Crystal record: Sr2ZrTiO6 (P21/c)

This crystal was modelled from Sr2ZrSnO6 (P21/c) by replacing Sn by Ti.

Method
The geometry is from r2SCAN (VASP, 520 eV cutoff) under symmetry constraints. Single-point runs followed with the hybrid HSE06 (VASP). Values from PBEsol (GPAW) follow a separate relaxation.

Computing times, on virtual CPUs of a shared Intel Xeon server
Method | k-points | One run
r2SCAN (VASP) | 4×4×3 | not given
PBEsol (GPAW) | 4×4×3 | 3.6 min on 8 CPUs
r2SCAN+rVV10 (VASP) | 4×4×3 | not given
MS1 (VASP) | 4×4×3 | not given
HSE06 (VASP) | 3×2×2 | not given
One run is the wall time to compute the 20-atom cell from scratch, at fixed geometry with those k-points, plus any analysis of its bands, orbitals and charges, which differs between methods.

Properties
Property | Method and value
Band gap (eV) | r2SCAN gives 3.14, HSE06 gives 4.24, PBEsol gives 2.72
Formation energy (eV/atom) | r2SCAN gives −3.559, PBEsol gives −3.304
Volume per atom (Å³) | r2SCAN gives 12.96, PBEsol gives 12.74
Harmonic-mean electron mass (m_e) | r2SCAN gives 0.756, PBEsol gives 0.706

In r2SCAN the gap is nearly direct; the valence edge is mainly O p; the conduction edge is mainly Ti d and Zr d.

Experiment
A sample of this composition has been made, with a cell that fits Pm-3m (Rendón-Angeles et al., 2026).

Stability
At 0 K, the machine-learned potential SevenNet-0 finds no imaginary vibration in a supercell of 80 atoms.

Structure
The crystal is monoclinic (P21/c). Its primitive cell in fractional coordinates:
a, b, c = 5.692, 5.679, 9.824 Å; α, β, γ = 90°, 125.3°, 90°
O 0.2029 0.5063 0.7575
O 0.7971 0.4937 0.2425
O 0.7971 0.0063 0.7425
O 0.2029 0.9937 0.2575
O 0.2665 0.2231 0.5285
O 0.7335 0.7769 0.4715
O 0.7335 0.7231 0.9715
O 0.2665 0.2769 0.0285
O 0.3061 0.7368 0.5285
O 0.6939 0.2632 0.4715
O 0.6939 0.2368 0.9715
O 0.3061 0.7632 0.0285
Sr 0.2539 0.5142 0.2505
Sr 0.7461 0.4858 0.7495
Sr 0.7461 0.0142 0.2495
Sr 0.2539 0.9858 0.7505
Zr 0 0.5 0.5
Zr 0 0 0
Ti 0.5 0.5 0
Ti 0.5 0 0.5